Relaxed structures: MgMnSi

A uniaxial stress strained MgMnSi along [001]. Positive strain is tensile. Indices refer to the conventional cell of the ordered crystal (P4/nmm). The atoms and the rest of the lattice relaxed, so that the only stress is the imposed one.

MgMnSi (P4/nmm), spin-polarized, relaxed in rVV10 (our DFT code):
{"group": "P4/nmm", "origin": 2, "cell": {"a": 3.836, "c": 6.348}, "sites": [["Mg", "2c", 0.25, 0.25, 0.6657], ["Mn", "2a", 0.25, 0.75, 0], ["Si", "2c", 0.25, 0.25, 0.229]]}

MgMnSi (P4/nmm), -1.2% uniaxial strain along [001], spin-polarized, relaxed in PBEsol (VASP):
{"group": "P4/nmm", "origin": 2, "cell": {"a": 3.796, "c": 6.25}, "sites": [["Mg", "2c", 0.25, 0.25, 0.6643], ["Mn", "2a", 0.25, 0.75, 0], ["Si", "2c", 0.25, 0.25, 0.2245]]}

MgMnSi (P4/nmm), -1.2% uniaxial strain along [001], spin-polarized, relaxed in rVV10 (our DFT code):
{"group": "P4/nmm", "origin": 2, "cell": {"a": 3.847, "c": 6.272}, "sites": [["Mg", "2c", 0.25, 0.25, 0.6666], ["Mn", "2a", 0.25, 0.75, 0], ["Si", "2c", 0.25, 0.25, 0.2294]]}

MgMnSi (P4/nmm), -1.2% uniaxial strain along [001], spin-polarized, relaxed in r2SCAN (our DFT code) (doubtful):
{"group": "P4/nmm", "origin": 2, "cell": {"a": 3.848, "c": 6.349}, "sites": [["Mg", "2c", 0.25, 0.25, 0.6635], ["Mn", "2a", 0.25, 0.75, 0], ["Si", "2c", 0.25, 0.25, 0.2312]]}

MgMnSi (P4/nmm), +1.2% uniaxial strain along [001], spin-polarized, relaxed in PBEsol (VASP):
{"group": "P4/nmm", "origin": 2, "cell": {"a": 3.775, "c": 6.402}, "sites": [["Mg", "2c", 0.25, 0.25, 0.6627], ["Mn", "2a", 0.25, 0.75, 0], ["Si", "2c", 0.25, 0.25, 0.2234]]}

MgMnSi (P4/nmm), +1.2% uniaxial strain along [001], spin-polarized, relaxed in rVV10 (our DFT code):
{"group": "P4/nmm", "origin": 2, "cell": {"a": 3.825, "c": 6.425}, "sites": [["Mg", "2c", 0.25, 0.25, 0.665], ["Mn", "2a", 0.25, 0.75, 0], ["Si", "2c", 0.25, 0.25, 0.2284]]}

MgMnSi (P4/nmm), +1.2% uniaxial strain along [001], spin-polarized, relaxed in r2SCAN (our DFT code) (doubtful):
{"group": "P4/nmm", "origin": 2, "cell": {"a": 3.829, "c": 6.503}, "sites": [["Mg", "2c", 0.25, 0.25, 0.6623], ["Mn", "2a", 0.25, 0.75, 0], ["Si", "2c", 0.25, 0.25, 0.2297]]}

MgMnSi (P4/nmm), +2.4% uniaxial strain along [001], spin-polarized, relaxed in PBEsol (VASP):
{"group": "P4/nmm", "origin": 2, "cell": {"a": 3.766, "c": 6.478}, "sites": [["Mg", "2c", 0.25, 0.25, 0.6622], ["Mn", "2a", 0.25, 0.75, 0], ["Si", "2c", 0.25, 0.25, 0.2225]]}

MgMnSi (P4/nmm), +2.4% uniaxial strain along [001], spin-polarized, relaxed in rVV10 (our DFT code):
{"group": "P4/nmm", "origin": 2, "cell": {"a": 3.816, "c": 6.501}, "sites": [["Mg", "2c", 0.25, 0.25, 0.6644], ["Mn", "2a", 0.25, 0.75, 0], ["Si", "2c", 0.25, 0.25, 0.2275]]}

MgMnSi (P4/nmm), +2.4% uniaxial strain along [001], spin-polarized, relaxed in r2SCAN (our DFT code) (doubtful):
{"group": "P4/nmm", "origin": 2, "cell": {"a": 3.82, "c": 6.58}, "sites": [["Mg", "2c", 0.25, 0.25, 0.6619], ["Mn", "2a", 0.25, 0.75, 0], ["Si", "2c", 0.25, 0.25, 0.2288]]}

MgMnSi (P4/nmm), +2.4% uniaxial strain along [001], other dimensions held, spin-polarized, relaxed in PBEsol (VASP):
{"group": "P4/nmm", "origin": 2, "cell": {"a": 3.785, "c": 6.478}, "sites": [["Mg", "2c", 0.25, 0.25, 0.663], ["Mn", "2a", 0.25, 0.75, 0], ["Si", "2c", 0.25, 0.25, 0.2218]]}

MgMnSi (P4/nmm), +2.4% uniaxial strain along [001], other dimensions held, spin-polarized, relaxed in rVV10 (our DFT code):
{"group": "P4/nmm", "origin": 2, "cell": {"a": 3.836, "c": 6.501}, "sites": [["Mg", "2c", 0.25, 0.25, 0.6652], ["Mn", "2a", 0.25, 0.75, 0], ["Si", "2c", 0.25, 0.25, 0.2268]]}

MgMnSi (P4/nmm), +2.4% uniaxial strain along [001], other dimensions held, spin-polarized, relaxed in r2SCAN (our DFT code) (doubtful):
{"group": "P4/nmm", "origin": 2, "cell": {"a": 3.838, "c": 6.58}, "sites": [["Mg", "2c", 0.25, 0.25, 0.6619], ["Mn", "2a", 0.25, 0.75, 0], ["Si", "2c", 0.25, 0.25, 0.2288]]}
